Relaxed structures: IrCo2NiGa4

Films of IrCo2NiGa4 with (10-10) faces were cut to different thicknesses. Each has the bulk's composition, and bare surfaces. Indices refer to the conventional cell of the ordered crystal (R-3m). On the cubic axes of the simpler crystal in which Ni and Ir aren't told apart, (10-10) is of the type {211}. The in-plane lattice was held at the bulk's, and all atoms relaxed.

The (10-10) surface of IrCo2NiGa4 (R-3m), 3.6 Å film, spin-polarized, relaxed in r2SCAN:
24
Lattice="4.1333 0 0 0 20.2571 0 0 0 15.3716" pbc="T T F"
Ga 2.067 11.595 5.307
Ga 2.067 16.094 6.27
Ga 2.067 5.234 6.472
Ni 2.067 13.592 6.503
Co 2.067 7.688 6.591
Ga 2.067 0.949 6.722
Co 2.067 18.541 6.802
Co 0 11.915 6.928
Ga 0 9.116 6.951
Ir 2.067 10.348 7.439
Ga 0 14.395 7.353
Ni 0 6.752 7.686
Ir 0 16.881 7.686
Ir 2.067 3.157 7.933
Ga 0 19.367 8.018
Co 0 1.59 8.444
Ga 0 4.389 8.421
Ga 2.067 12.555 8.65
Co 2.067 15.221 8.57
Co 2.067 5.817 8.781
Ga 2.067 8.271 8.899
Ni 2.067 20.169 8.869
Ga 2.067 17.668 9.102
Ga 2.067 1.91 10.064

The (10-10) surface of IrCo2NiGa4 (R-3m), 3.6 Å film, spin-polarized, relaxed in PBEsol:
24
Lattice="4.1078 0 0 0 20.1359 0 0 0 15.3716" pbc="T T F"
Ga 2.054 11.579 5.58
Ga 2.054 5.202 6.234
Ni 2.054 13.784 6.203
Ga 2.054 16.26 6.235
Co 0 11.884 6.844
Co 2.054 7.581 6.886
Ga 0 9.049 7.004
Ga 2.054 0.852 7.08
Co 2.054 18.506 7.075
Ga 0 14.268 7.3
Ir 2.054 10.194 7.585
Ni 0 6.712 7.686
Ir 0 16.78 7.686
Ir 2.054 3.23 7.786
Ga 0 19.292 8.072
Ga 2.054 12.572 8.291
Co 2.054 15.054 8.297
Ga 0 4.375 8.367
Co 0 1.539 8.527
Co 2.054 5.843 8.485
Ga 2.054 8.222 9.137
Ga 2.054 17.3 9.137
Ni 2.054 19.775 9.168
Ga 2.054 1.845 9.791

The (10-10) surface of IrCo2NiGa4 (R-3m), 4.7 Å film, spin-polarized, relaxed in r2SCAN:
32
Lattice="4.1333 0 0 0 20.2571 0 0 0 16.5575" pbc="T T F"
Ga 2.067 0.698 6.529
Ir 2.067 3.237 6.636
Ga 2.067 5.826 6.593
Ga 2.067 10.771 6.608
Ga 0 19.335 6.589
Ga 0 14.114 6.72
Ga 2.067 15.644 6.687
Ga 0 9.141 6.761
Co 2.067 18.26 7.307
Co 0 11.711 7.368
Ga 0 4.207 7.526
Ni 2.067 13.129 7.458
Ir 0 16.731 7.464
Co 0 1.548 7.601
Ni 0 6.731 7.603
Co 2.067 8.097 7.557
Ni 2.067 0.021 8.954
Ga 2.067 2.546 9.031
Co 2.067 5.205 8.957
Co 0 18.912 9
Ir 2.067 10.278 9.093
Ni 0 13.88 9.1
Co 2.067 15.299 9.19
Co 0 8.75 9.251
Ga 2.067 12.895 9.837
Ga 2.067 17.868 9.796
Ir 0 3.515 9.922
Ga 0 11.365 9.871
Ga 0 16.239 9.95
Ga 0 0.927 9.964
Ga 0 6.054 10.028
Ga 2.067 7.674 9.969

The (10-10) surface of IrCo2NiGa4 (R-3m), 4.7 Å film, spin-polarized, relaxed in PBEsol:
32
Lattice="4.1078 0 0 0 20.1359 0 0 0 16.5575" pbc="T T F"
Ga 2.054 15.825 6.412
Ga 2.054 0.745 6.504
Ga 2.054 5.832 6.616
Ga 0 19.357 6.635
Ir 2.054 3.216 6.664
Ga 2.054 10.798 6.816
Ni 2.054 13.171 6.998
Ga 0 9.2 7.115
Co 2.054 18.324 7.138
Ga 0 14.217 7.245
Ir 0 16.79 7.322
Ga 0 4.19 7.519
Co 0 1.546 7.623
Co 2.054 8.034 7.588
Ni 0 6.651 7.713
Co 0 11.713 7.786
Ni 2.054 0.061 8.845
Co 2.054 15.135 8.771
Co 2.054 5.166 8.935
Ga 2.054 2.522 9.038
Co 0 18.814 8.97
Ir 2.054 10.058 9.236
Ga 2.054 12.631 9.313
Co 0 8.524 9.42
Ga 2.054 17.647 9.443
Ni 0 13.677 9.559
Ga 0 16.05 9.741
Ga 0 0.88 9.941
Ir 0 3.496 9.893
Ga 2.054 7.491 9.923
Ga 0 5.967 10.053
Ga 0 11.022 10.146

The (10-10) surface of IrCo2NiGa4 (R-3m), 5.9 Å film, spin-polarized, relaxed in r2SCAN:
40
Lattice="4.1333 0 0 0 20.2571 0 0 0 17.7433" pbc="T T F"
Ga 2.067 0.886 6.428
Ga 2.067 10.965 6.385
Ga 2.067 15.948 6.39
Ga 2.067 5.934 6.506
Co 2.067 18.543 6.536
Co 2.067 8.339 6.64
Ir 2.067 3.391 6.7
Ni 2.067 13.382 6.669
Ga 0 9.305 7.526
Ga 0 14.329 7.453
Ir 0 16.967 7.502
Ga 0 19.538 7.547
Co 0 11.833 7.624
Co 0 1.739 7.717
Ga 0 4.324 7.737
Ni 0 6.858 7.71
Co 2.067 15.12 8.759
Ga 2.067 17.729 8.799
Ni 2.067 0 8.872
Ga 2.067 2.528 8.944
Ga 2.067 7.578 8.879
Ir 2.067 10.129 8.872
Ga 2.067 12.679 8.864
Co 2.067 5.137 8.984
Ni 0 13.399 10.034
Ga 0 15.933 10.006
Co 0 18.518 10.026
Co 0 8.424 10.119
Ga 0 0.719 10.197
Ir 0 3.29 10.241
Ga 0 10.953 10.217
Ga 0 5.928 10.29
Ir 2.067 16.866 11.044
Ni 2.067 6.875 11.074
Co 2.067 11.918 11.103
Co 2.067 1.714 11.207
Ga 2.067 14.323 11.237
Ga 2.067 19.372 11.315
Ga 2.067 4.309 11.353
Ga 2.067 9.292 11.358

The (10-10) surface of IrCo2NiGa4 (R-3m), 5.9 Å film, spin-polarized, relaxed in PBEsol:
40
Lattice="4.1078 0 0 0 20.1359 0 0 0 17.7433" pbc="T T F"
Ga 2.054 15.943 6.446
Ga 2.054 0.811 6.481
Ga 2.054 5.882 6.537
Ga 2.054 10.947 6.484
Ir 2.054 3.312 6.674
Co 2.054 8.275 6.73
Ni 2.054 13.355 6.71
Co 2.054 18.462 6.704
Ga 0 9.212 7.495
Ga 0 14.208 7.526
Ga 0 19.369 7.533
Ir 0 16.793 7.6
Co 0 1.666 7.701
Ga 0 4.242 7.679
Ni 0 6.732 7.717
Co 0 11.739 7.66
Co 2.054 15.044 8.803
Ga 2.054 17.666 8.849
Ni 2.054 0 8.872
Ga 2.054 2.47 8.895
Co 2.054 5.092 8.941
Ga 2.054 7.53 8.883
Ir 2.054 10.068 8.872
Ga 2.054 12.606 8.86
Ni 0 13.404 10.026
Co 0 18.47 10.042
Ir 0 3.343 10.143
Co 0 8.397 10.083
Ga 0 15.894 10.064
Ga 0 0.767 10.21
Ga 0 5.928 10.217
Ga 0 10.924 10.248
Co 2.054 1.674 11.039
Ni 2.054 6.781 11.034
Co 2.054 11.861 11.013
Ir 2.054 16.824 11.069
Ga 2.054 14.254 11.206
Ga 2.054 4.193 11.297
Ga 2.054 9.189 11.259
Ga 2.054 19.325 11.263
